Relaxed structures: Hg3Bi2S2Cl8

In Hg3Bi2S2Cl8, every Hg atom was replaced by Mg, Zn or Cd. Each began in the structure of Hg3Bi2S2Cl8, and the atoms and the lattice relaxed within its symmetry.

Mg3Bi2S2Cl8 (C2/m), unstable to distortion according to a learned potential, relaxed in PBE+D3(BJ) (VASP):
{"group": "C2/m", "cell": {"a": 12.558, "b": 7.509, "c": 8.812, "beta": 119.11}, "sites": [["Bi", "4i", 0.128, 0, 0.4232], ["Cl", "4h", 0, 0.2367, 0.5], ["Cl", "4i", 0.077, 0, 0.876], ["Cl", "8j", 0.1814, 0.2752, 0.2596], ["Mg", "2b", 0, 0.5, 0], ["Mg", "4e", 0.25, 0.25, 0], ["S", "4i", 0.1204, 0.5, 0.8633]]}

Mg3Bi2S2Cl8 (C2/m), unstable to distortion according to a learned potential, relaxed in r2SCAN+rVV10 (VASP):
{"group": "C2/m", "cell": {"a": 12.525, "b": 7.521, "c": 8.807, "beta": 118.78}, "sites": [["Bi", "4i", 0.1274, 0, 0.4217], ["Cl", "4h", 0, 0.2348, 0.5], ["Cl", "4i", 0.0761, 0, 0.8737], ["Cl", "8j", 0.1808, 0.2744, 0.2597], ["Mg", "2b", 0, 0.5, 0], ["Mg", "4e", 0.25, 0.25, 0], ["S", "4i", 0.1217, 0.5, 0.8652]]}

Mg3Bi2S2Cl8 (C2/m), unstable to distortion according to a learned potential, relaxed in PBE+D3 (CP2K):
{"group": "C2/m", "cell": {"a": 12.814, "b": 7.601, "c": 8.884, "beta": 119.26}, "sites": [["Bi", "4i", 0.1253, 0, 0.4194], ["Cl", "4h", 0, 0.2359, 0.5], ["Cl", "4i", 0.0754, 0, 0.8812], ["Cl", "8j", 0.182, 0.2748, 0.2624], ["Mg", "2b", 0, 0.5, 0], ["Mg", "4e", 0.25, 0.25, 0], ["S", "4i", 0.1206, 0.5, 0.8642]]}

Zn3Bi2S2Cl8 (C2/m), unstable to distortion according to a learned potential, relaxed in r2SCAN+D3(BJ) (VASP):
{"group": "C2/m", "cell": {"a": 12.354, "b": 7.204, "c": 8.984, "beta": 117.53}, "sites": [["Bi", "4i", 0.1298, 0, 0.4291], ["Cl", "4h", 0, 0.255, 0.5], ["Cl", "4i", 0.0704, 0, 0.8623], ["Cl", "8j", 0.188, 0.2688, 0.2678], ["S", "4i", 0.126, 0.5, 0.8863], ["Zn", "2b", 0, 0.5, 0], ["Zn", "4e", 0.25, 0.25, 0]]}

Zn3Bi2S2Cl8 (C2/m), unstable to distortion according to a learned potential, relaxed in r2SCAN+rVV10 (VASP):
{"group": "C2/m", "cell": {"a": 12.354, "b": 7.206, "c": 8.976, "beta": 117.65}, "sites": [["Bi", "4i", 0.1306, 0, 0.4312], ["Cl", "4h", 0, 0.2549, 0.5], ["Cl", "4i", 0.0702, 0, 0.8622], ["Cl", "8j", 0.1882, 0.2688, 0.2685], ["S", "4i", 0.1257, 0.5, 0.8855], ["Zn", "2b", 0, 0.5, 0], ["Zn", "4e", 0.25, 0.25, 0]]}

Zn3Bi2S2Cl8 (C2/m), unstable to distortion according to a learned potential, relaxed in PBE+D3 (CP2K):
{"group": "C2/m", "cell": {"a": 12.535, "b": 7.272, "c": 9.071, "beta": 117.58}, "sites": [["Bi", "4i", 0.1272, 0, 0.4236], ["Cl", "4h", 0, 0.2559, 0.5], ["Cl", "4i", 0.0713, 0, 0.8696], ["Cl", "8j", 0.1891, 0.2703, 0.2694], ["S", "4i", 0.1257, 0.5, 0.8856], ["Zn", "2b", 0, 0.5, 0], ["Zn", "4e", 0.25, 0.25, 0]]}

Cd3Bi2S2Cl8 (C2/m), relaxed in r2SCAN+D3(BJ) (VASP):
{"group": "C2/m", "cell": {"a": 12.942, "b": 7.573, "c": 9.079, "beta": 118.79}, "sites": [["Bi", "4i", 0.1284, 0, 0.4279], ["Cd", "2b", 0, 0.5, 0], ["Cd", "4e", 0.25, 0.25, 0], ["Cl", "4h", 0, 0.2328, 0.5], ["Cl", "4i", 0.0603, 0, 0.8657], ["Cl", "8j", 0.1879, 0.2697, 0.2782], ["S", "4i", 0.1196, 0.5, 0.8622]]}

Cd3Bi2S2Cl8 (C2/m), relaxed in r2SCAN+rVV10 (VASP):
{"group": "C2/m", "cell": {"a": 12.936, "b": 7.567, "c": 9.073, "beta": 118.9}, "sites": [["Bi", "4i", 0.1292, 0, 0.4295], ["Cd", "2b", 0, 0.5, 0], ["Cd", "4e", 0.25, 0.25, 0], ["Cl", "4h", 0, 0.2328, 0.5], ["Cl", "4i", 0.0601, 0, 0.8658], ["Cl", "8j", 0.1883, 0.2698, 0.2788], ["S", "4i", 0.119, 0.5, 0.8611]]}

Cd3Bi2S2Cl8 (C2/m), relaxed in PBE+D3 (CP2K):
{"group": "C2/m", "cell": {"a": 13.156, "b": 7.629, "c": 9.174, "beta": 119.08}, "sites": [["Bi", "4i", 0.1267, 0, 0.4245], ["Cd", "2b", 0, 0.5, 0], ["Cd", "4e", 0.25, 0.25, 0], ["Cl", "4h", 0, 0.2349, 0.5], ["Cl", "4i", 0.0614, 0, 0.8717], ["Cl", "8j", 0.1888, 0.2698, 0.2795], ["S", "4i", 0.1194, 0.5, 0.8636]]}
